Mo4Re2Fe7 (R-3m)

The starting structure is that of Fe7Mo6 (R-3m), with the Mo on one of its sites replaced by Re.

VASP relaxed the atoms and the lattice in PBE, with PBE PAW potentials (Fe_pv, Mo_pv, Re), a 520 eV cutoff, Gaussian smearing of 0.1 eV and 6×6×6 k-points along the computed cell's own vectors. The spins are collinear and spin–orbit coupling is left out, so no moment has an orbital part. An atom's moment is the part within a sphere round it, so the atoms' moments needn't add up to the cell's. In a test, such moments on V to Ni lay typically 0.2 to 0.4 μB from measured ordered moments. In a test, a search of spin orders like the one below ended with antiparallel spins for three in four known antiferromagnets, and with parallel ones for seven in eight ferromagnets.

Computing times, on virtual CPUs of a shared server
Method | k-points | Work | Runs | Total CPU time
PBE (VASP) | 6×6×6 | 1 cell of 26 atoms, relaxed | 9 | 44 h
A total includes any relaxation, mostly from another method's geometry, and further runs for band edges, spin states, other properties or references, whose cells and meshes can differ.

The PBE formation energy is against the pure elements, each relaxed by the same method, and has no fitted corrections. In a test on known compounds, such values lay typically 0.05 eV per atom from measured enthalpies, and over 0.18 in one case of ten. It doesn't show whether the crystal is stable against other compounds.

Net spin moment of the 26-atom cell: PBE gives 0.00 μB
Formation energy: PBE gives −0.029 eV/atom
Volume: PBE gives 12.74 Å³ per atom

In PBE the state given has antiparallel spins that cancel, and no gap or one of under 0.1 eV. Its spins started with sizes of 3 μB on Fe. The cell was doubled to hold this order. The crystal was first relaxed from a start with parallel spins, and two other patterns of signs were then tried at that geometry. The lower lay 6 meV per atom of Fe below the first state, so it was relaxed in its turn and is the one given. The first had parallel spins, with a net moment of 15.21 μB for this cell. So small a difference leaves the true order open. The relaxation kept the symmetry of the atoms and their starting spins. Any distortions of under 0.02 Å were then averaged out.

The crystal is trigonal (R-3m). Its 26-atom cell in fractional coordinates:
a, b, c = 4.735, 4.735, 17.278 Å; α, β, γ = 97.88°, 90°, 120°
Fe 0.296 0.0903 0.8847
Fe 0.7944 0.5887 0.8847
Fe 0.7056 0.4113 0.6153
Fe 0.7056 0.9097 0.6153
Fe 0 0 0
Fe 0.7944 0.0903 0.8847
Fe 0.204 0.9097 0.6153
Fe 0.796 0.0903 0.3847
Fe 0.2944 0.5887 0.3847
Fe 0.2056 0.4113 0.1153
Fe 0.2056 0.9097 0.1153
Fe 0.5 0 0.5
Fe 0.2944 0.0903 0.3847
Fe 0.704 0.9097 0.1153
Mo 0.174 0.348 0.522
Mo 0.274 0.5481 0.8221
Mo 0.326 0.652 0.978
Mo 0.226 0.4519 0.6779
Mo 0.674 0.348 0.022
Mo 0.774 0.5481 0.3221
Mo 0.826 0.652 0.478
Mo 0.726 0.4519 0.1779
Re 0.5831 0.1663 0.7494
Re 0.9169 0.8337 0.7506
Re 0.0831 0.1663 0.2494
Re 0.4169 0.8337 0.2506

Spin moments in μB, in the same order of atoms:
PBE: 1.18 1.18 −1.18 −1.18 1.62 1.18 −1.18 −1.18 −1.18 1.18 1.18 −1.62 −1.18 1.18 0.08 −0.25 −0.08 0.25 −0.08 0.25 0.08 −0.25 0.08 −0.08 −0.08 0.08